Relaxed structures: Sn2Ge2H

The hydrogen that caps both faces of a (0001) film of SnGe was replaced by F, Cl or Br. The film has 10 atoms in its cell. They relaxed, at the in-plane lattice that an earlier step gave it.

A sheet of Sn2Ge2H, relaxed in LDA (GPAW):
10
Lattice="4.2594 0 0 -2.1297 3.6888 0 0 0 27.7772" pbc="T T F"
H 0 2.459 6.585
Sn 0 2.459 8.308
Ge 2.13 1.23 9.153
Ge 2.13 1.23 11.604
Sn 0 2.459 12.491
Sn 0 2.459 15.286
Ge 2.13 1.23 16.173
Ge 2.13 1.23 18.624
Sn 0 2.459 19.47
H 0 2.459 21.192

A sheet of Sn2Ge2H, with F for the outermost H, relaxed in LDA (GPAW):
10
Lattice="4.2594 0 0 -2.1297 3.6888 0 0 0 27.8867" pbc="T T F"
F 0 2.459 6.495
Sn 0 2.459 8.395
Ge 2.13 1.23 9.185
Ge 2.13 1.23 11.646
Sn 0 2.459 12.544
Sn 0 2.459 15.343
Ge 2.13 1.23 16.24
Ge 2.13 1.23 18.702
Sn 0 2.459 19.492
F 0 2.459 21.392

A sheet of Sn2Ge2H, with Cl for the outermost H, relaxed in LDA (GPAW):
10
Lattice="4.2594 0 0 -2.1297 3.6888 0 0 0 28.7867" pbc="T T F"
Cl 0 2.459 6.498
Sn 0 2.459 8.811
Ge 2.13 1.23 9.638
Ge 2.13 1.23 12.098
Sn 0 2.459 12.994
Sn 0 2.459 15.793
Ge 2.13 1.23 16.689
Ge 2.13 1.23 19.149
Sn 0 2.459 19.976
Cl 0 2.459 22.289

A sheet of Sn2Ge2H, with Br for the outermost H, relaxed in LDA (GPAW):
10
Lattice="4.2594 0 0 -2.1297 3.6888 0 0 0 29.1467" pbc="T T F"
Br 0 2.459 6.518
Sn 0 2.459 8.98
Ge 2.13 1.23 9.816
Ge 2.13 1.23 12.277
Sn 0 2.459 13.173
Sn 0 2.459 15.973
Ge 2.13 1.23 16.87
Ge 2.13 1.23 19.33
Sn 0 2.459 20.167
Br 0 2.459 22.628
